Computed properties of MnFe4Pd11 (Cm)

MnFe4Pd11 was built from MnFe4Ni11 (Cm; itself made from Ni3Fe by substitution) by replacing Ni by Pd.

The DFT code relaxed the cell in PBE, with the DFT code's soft PAW datasets, plane waves to 420 eV, Gaussian smearing of 0.1 eV. That geometry also served for r2SCAN.

Computing times, on virtual CPUs of a shared Intel Xeon (Granite Rapids) server
Method | k-points | One run
PBE | 10×10×3 | 3.7 min on 16 CPUs
r2SCAN | 10×10×3 | 4 min on 12 CPUs
One run is the wall time to compute the 16-atom cell from scratch, at fixed geometry with those k-points, plus any analysis of its bands, orbitals and charges, which differs between methods.

The density of states is a broadened average over interpolated bands, and can be 20% or more from the value at the Fermi level itself. The formation energy's elemental references include antiferromagnetic fcc Mn. Bulk MnFe4Pd11 was computed with parallel spins. At its relaxed geometry under PBE, the lower of two antiparallel starts ends about 25 meV per magnetic atom higher, and no other order was tried.

The crystal is monoclinic (Cm). Its primitive cell in extended XYZ format, in Å:
16
Lattice="-0.5645 4.3248 -1.9352 -0.5645 4.3248 1.9352 14.0089 0.0111 0" pbc="T T T"
Mn 0.551 2.687 0
Fe 13.948 0.048 0
Fe 3.281 2.104 0
Fe 6.443 4.319 0
Fe 9.651 6.534 0
Pd 1.005 5.352 0
Pd 1.509 8.039 0
Pd 4.244 7.539 0
Pd 3.714 4.828 0
Pd 5.912 1.593 0
Pd 8.614 1.102 0
Pd 6.957 7.044 0
Pd 9.16 3.808 0
Pd 11.897 3.323 0
Pd 11.317 0.61 0
Pd 12.405 6.036 0

Formation energy (eV/atom): PBE gives −0.092
Spin moment per atom (μB): PBE gives 1.23, r2SCAN gives 1.28
Volume per atom (Å³): PBE gives 14.66
Density of states within 0.4 eV of E_F (states/eV per atom): PBE gives 0.86, r2SCAN gives 0.62

It has no band gap in PBE, and the states at the Fermi level are mainly Pd d and Fe d. The machine-learned potential SevenNet-0 has no result, as it relaxes the crystal to another structure.